Relaxed structures: Mg2SnSiN4

In Mg2SnSiN4, one N atom in 20 was replaced by C or S. All runs used one cell of 40 atoms, in which the atoms and the lattice relaxed.

C substituting for N in Mg2SnSiN4 (I-4), 1 in 20, spin-polarized, relaxed in PBE:
40
Lattice="-7.1016 -2.3743 -4.4341 7.1354 2.3705 -4.4861 2.3654 -7.1435 4.448" pbc="T T T"
Si 2.446 -0.05 -6.751
Mg 0.041 -2.371 -6.692
N 1.361 -3.721 -5.685
N -1.321 -1.057 -5.692
N 3.469 -1.055 -5.708
Sn 0.029 -4.753 -4.461
Mg -2.343 -2.396 -4.474
Mg 2.389 -2.361 -4.477
Sn 4.769 0 -4.471
Sn -0.008 -0.011 -4.43
N 3.741 -3.415 -3.276
N -3.665 -1.356 -3.255
N 5.803 -1.335 -3.25
N 1.061 -6.101 -3.231
N -5.749 -3.442 -3.247
N -1.023 -3.438 -3.229
N 1.037 -1.357 -3.212
Mg 2.359 -4.679 -2.258
Si 4.764 -2.381 -2.259
Si 0.017 -7.146 -2.227
Mg -2.345 -4.766 -2.207
Si -0.003 -2.386 -2.22
Mg 2.371 -0.001 -2.239
C 3.696 -6.135 -1.263
N 5.801 -3.415 -1.252
N 3.709 -1.36 -1.26
N -3.691 -8.175 -1.212
N -1.023 -6.113 -1.223
N 1.028 -3.425 -1.22
N -1.041 -1.346 -1.217
Mg -4.732 -9.514 0.013
Sn -2.359 -7.146 0.011
Mg 0.007 -4.77 0.016
Mg 4.749 -4.69 0.008
Sn 2.383 -2.398 -0.027
N 6.078 -5.81 1.189
N 3.396 -3.709 1.24
N 1.315 -5.82 1.259
Mg -0.011 -7.151 2.238
Si 2.359 -4.766 2.231

S substituting for N in Mg2SnSiN4 (I-4), 1 in 20, relaxed in PBE:
40
Lattice="-7.1754 -2.39 -4.5062 7.197 2.3641 -4.5269 2.4058 -7.1818 4.4901" pbc="T T T"
Si 2.606 -0.191 -6.973
Mg 0.054 -2.416 -6.805
N 1.383 -3.746 -5.76
N -1.313 -1.085 -5.796
N 3.525 -1.089 -5.797
Sn 0.007 -4.775 -4.562
Mg -2.363 -2.451 -4.594
Mg 2.42 -2.373 -4.559
Sn 4.824 -0.02 -4.502
Sn -0.208 -0.141 -4.301
N 1.046 -6.159 -3.34
N -5.769 -3.48 -3.338
N -1.031 -3.444 -3.289
N 3.772 -3.449 -3.341
N -3.676 -1.376 -3.347
N 5.856 -1.38 -3.282
N 1.065 -1.394 -3.233
Mg 2.212 -4.618 -2.468
Si 0.051 -7.199 -2.282
Si 4.798 -2.423 -2.297
Mg 2.397 -0.017 -2.255
Mg -2.334 -4.78 -2.233
Si -0.016 -2.413 -2.241
N -3.719 -8.224 -1.26
N -0.998 -6.163 -1.272
N 5.834 -3.448 -1.26
N 3.739 -1.402 -1.292
S 3.733 -6.056 -1.236
N 1.008 -3.455 -1.234
N -1.054 -1.354 -1.247
Sn 2.425 -2.467 -0.055
Sn -2.373 -7.181 -0.036
Mg -0.003 -4.805 0.014
Mg 0.004 0 -0.013
Mg 4.951 -4.609 0.224
N 6.186 -5.878 1.251
N 1.302 -5.814 1.315
N 3.439 -3.72 1.289
Mg -0.046 -7.188 2.296
Si 2.398 -4.779 2.276
